Sc3Co2Zn3 (P-62m)

The starting structure is a calculated one from the Alexandria database (agm005578786).

How was it computed?
PBEsol: plane-wave DFT (our DFT code), gave the structure
HSE06: hybrid DFT (our DFT code), relaxed for itself
MACE-MPA-0: machine-learned potential, relaxed for itself

Computing times, on virtual CPUs of a shared AMD EPYC server
Method | k-points | One run
PBEsol (our DFT code) | 6×6×11 | 52 s on 1 CPU
MS1 (VASP) | 6×6×11 | not given
r2SCAN (our DFT code) | 6×6×11 | 40 s on 1 CPU
HSEsol (our DFT code) | 5×5×9 | 71 s on 4 CPUs
HSE06 (our DFT code) | 5×5×9 | 76 s on 4 CPUs
MACE-MPA-0 | n/a | under 1 s on 1 CPU
PBEsol+DMFT (w2dynamics) | 12×8×8 | not given
One run is the wall time to compute the 8-atom cell from scratch, at fixed geometry with those k-points, plus any analysis of its bands, orbitals and charges, which differs between methods. DMFT's k-points and times are for primitive cells, which can have fewer atoms, and one run covers its bands and all the iterations of its loop.

The properties listed below are for a state with no moment on Co. HSE06 tends to make a metal's bands too wide and its moments too large, so a GGA is often nearer to measurement. The density of states is a broadened average over interpolated bands, and can be 20% or more from the value at the Fermi level itself.

What does the calculation predict?
Formation energy (eV/atom): PBEsol gives −0.321, HSE06 gives −0.168, MACE-MPA-0 gives −0.338
Volume per atom (Å³): PBEsol gives 15.82, HSE06 gives 16.43, MACE-MPA-0 gives 16.54
Bulk modulus (GPa): PBEsol gives 101, HSE06 gives 95, MACE-MPA-0 gives 86
Density of states at E_F (states/eV per atom): PBEsol gives 0.89, HSE06 gives 0.45
Shear modulus (GPa): PBEsol gives 37, HSE06 gives 43, MACE-MPA-0 gives 37
Debye temperature from elasticity (K): PBEsol gives 334, HSE06 gives 359, MACE-MPA-0 gives 336

It has no band gap in PBEsol, and the states at the Fermi level are mainly Sc d and Co d. It has none in HSEsol or HSE06 either. Dynamical mean-field theory (PBEsol+DMFT in w2dynamics; U = 7.3 eV and J = 0.88 eV on Co d) describes the paramagnet at 600 K. Such results depend on U and J. The paramagnet is a Fermi liquid. It has a mass enhancement of 1.2 and no large unscreened d moment.

What is known of its stability?
At 0 K, PBEsol finds no imaginary vibration at the zone centre.

Where are the atoms?
data_Sc3Co2Zn3
_symmetry_space_group_name_H-M 'P-62m'
_symmetry_Int_Tables_number 189
_cell_length_a 6.635
_cell_length_b 6.635
_cell_length_c 3.32
_cell_angle_alpha 90
_cell_angle_beta 90
_cell_angle_gamma 120
loop_
_atom_site_label
_atom_site_fract_x
_atom_site_fract_y
_atom_site_fract_z
Sc1 0 0.5824 0
Co1 0.3333 0.6667 0.5
Zn1 0 0.2323 0.5